Relaxed structures: SrTiNiAs2

In SrTiNiAs2, every Ti atom was replaced by Sc, Nb or Hf. Each began in the structure of SrTiNiAs2, and the atoms and the lattice relaxed within its symmetry.

SrScNiAs2 (I-4m2), relaxed in PBEsol (our DFT code):
{"group": "I-4m2", "cell": {"a": 4.058, "c": 12.576}, "sites": [["As", "4e", 0, 0, 0.3724], ["Ni", "2d", 0, 0.5, 0.75], ["Sc", "2c", 0, 0.5, 0.25], ["Sr", "2a", 0, 0, 0]]}

SrScNiAs2 (I-4m2), relaxed in SCAN+rVV10 (VASP):
{"group": "I-4m2", "cell": {"a": 4.064, "c": 12.808}, "sites": [["As", "4e", 0, 0, 0.3707], ["Ni", "2d", 0, 0.5, 0.75], ["Sc", "2c", 0, 0.5, 0.25], ["Sr", "2a", 0, 0, 0]]}

SrScNiAs2 (I-4m2), relaxed in r2SCAN+rVV10 (our DFT code):
{"group": "I-4m2", "cell": {"a": 4.061, "c": 12.932}, "sites": [["As", "4e", 0, 0, 0.3702], ["Ni", "2d", 0, 0.5, 0.75], ["Sc", "2c", 0, 0.5, 0.25], ["Sr", "2a", 0, 0, 0]]}

SrScNiAs2 (I-4m2), relaxed in HSE06 (our DFT code):
{"group": "I-4m2", "cell": {"a": 4.11, "c": 12.695}, "sites": [["As", "4e", 0, 0, 0.3706], ["Ni", "2d", 0, 0.5, 0.75], ["Sc", "2c", 0, 0.5, 0.25], ["Sr", "2a", 0, 0, 0]]}

SrNbNiAs2 (I-4m2), relaxed in PBEsol (our DFT code):
{"group": "I-4m2", "cell": {"a": 3.963, "c": 12.796}, "sites": [["As", "4e", 0, 0, 0.3681], ["Nb", "2c", 0, 0.5, 0.25], ["Ni", "2d", 0, 0.5, 0.75], ["Sr", "2a", 0, 0, 0]]}

SrNbNiAs2 (I-4m2), relaxed in SCAN+rVV10 (VASP):
{"group": "I-4m2", "cell": {"a": 3.959, "c": 13.0}, "sites": [["As", "4e", 0, 0, 0.3661], ["Nb", "2c", 0, 0.5, 0.25], ["Ni", "2d", 0, 0.5, 0.75], ["Sr", "2a", 0, 0, 0]]}

SrNbNiAs2 (I-4m2), relaxed in r2SCAN+rVV10 (our DFT code):
{"group": "I-4m2", "cell": {"a": 3.968, "c": 13.048}, "sites": [["As", "4e", 0, 0, 0.3666], ["Nb", "2c", 0, 0.5, 0.25], ["Ni", "2d", 0, 0.5, 0.75], ["Sr", "2a", 0, 0, 0]]}

SrNbNiAs2 (I-4m2), relaxed in HSE06 (our DFT code):
{"group": "I-4m2", "cell": {"a": 3.988, "c": 13.034}, "sites": [["As", "4e", 0, 0, 0.3647], ["Nb", "2c", 0, 0.5, 0.25], ["Ni", "2d", 0, 0.5, 0.75], ["Sr", "2a", 0, 0, 0]]}

SrHfNiAs2 (I-4m2), relaxed in PBEsol (our DFT code):
{"group": "I-4m2", "cell": {"a": 3.994, "c": 13.095}, "sites": [["As", "4e", 0, 0, 0.3719], ["Hf", "2c", 0, 0.5, 0.25], ["Ni", "2d", 0, 0.5, 0.75], ["Sr", "2a", 0, 0, 0]]}

SrHfNiAs2 (I-4m2), relaxed in SCAN+rVV10 (VASP):
{"group": "I-4m2", "cell": {"a": 3.987, "c": 13.271}, "sites": [["As", "4e", 0, 0, 0.3696], ["Hf", "2c", 0, 0.5, 0.25], ["Ni", "2d", 0, 0.5, 0.75], ["Sr", "2a", 0, 0, 0]]}

SrHfNiAs2 (I-4m2), relaxed in r2SCAN+rVV10 (our DFT code):
{"group": "I-4m2", "cell": {"a": 3.998, "c": 13.343}, "sites": [["As", "4e", 0, 0, 0.3702], ["Hf", "2c", 0, 0.5, 0.25], ["Ni", "2d", 0, 0.5, 0.75], ["Sr", "2a", 0, 0, 0]]}

SrHfNiAs2 (I-4m2), relaxed in HSE06 (our DFT code):
{"group": "I-4m2", "cell": {"a": 4.026, "c": 13.408}, "sites": [["As", "4e", 0, 0, 0.3691], ["Hf", "2c", 0, 0.5, 0.25], ["Ni", "2d", 0, 0.5, 0.75], ["Sr", "2a", 0, 0, 0]]}

SrHfNiAs2 (I-4m2), held on the lattice of SrTiNiAs2, relaxed in r2SCAN (our DFT code):
{"group": "I-4m2", "cell": {"a": 3.966, "c": 12.913}, "sites": [["As", "4e", 0, 0, 0.373], ["Hf", "2c", 0, 0.5, 0.25], ["Ni", "2d", 0, 0.5, 0.75], ["Sr", "2a", 0, 0, 0]]}

SrHfNiAs2 (I-4m2), held on the lattice of SrTiNiAs2, relaxed in PBEsol (our DFT code):
{"group": "I-4m2", "cell": {"a": 3.946, "c": 12.548}, "sites": [["As", "4e", 0, 0, 0.3761], ["Hf", "2c", 0, 0.5, 0.25], ["Ni", "2d", 0, 0.5, 0.75], ["Sr", "2a", 0, 0, 0]]}

SrHfNiAs2 (I-4m2), held on the lattice of SrTiNiAs2, relaxed in SCAN+rVV10 (VASP):
{"group": "I-4m2", "cell": {"a": 3.949, "c": 12.757}, "sites": [["As", "4e", 0, 0, 0.3732], ["Hf", "2c", 0, 0.5, 0.25], ["Ni", "2d", 0, 0.5, 0.75], ["Sr", "2a", 0, 0, 0]]}

SrHfNiAs2 (I-4m2), held on the lattice of SrTiNiAs2, relaxed in r2SCAN+rVV10 (our DFT code):
{"group": "I-4m2", "cell": {"a": 3.95, "c": 12.825}, "sites": [["As", "4e", 0, 0, 0.3739], ["Hf", "2c", 0, 0.5, 0.25], ["Ni", "2d", 0, 0.5, 0.75], ["Sr", "2a", 0, 0, 0]]}

SrHfNiAs2 (I-4m2), held on the lattice of SrTiNiAs2, relaxed in HSE06 (our DFT code):
{"group": "I-4m2", "cell": {"a": 3.961, "c": 12.901}, "sites": [["As", "4e", 0, 0, 0.3732], ["Hf", "2c", 0, 0.5, 0.25], ["Ni", "2d", 0, 0.5, 0.75], ["Sr", "2a", 0, 0, 0]]}
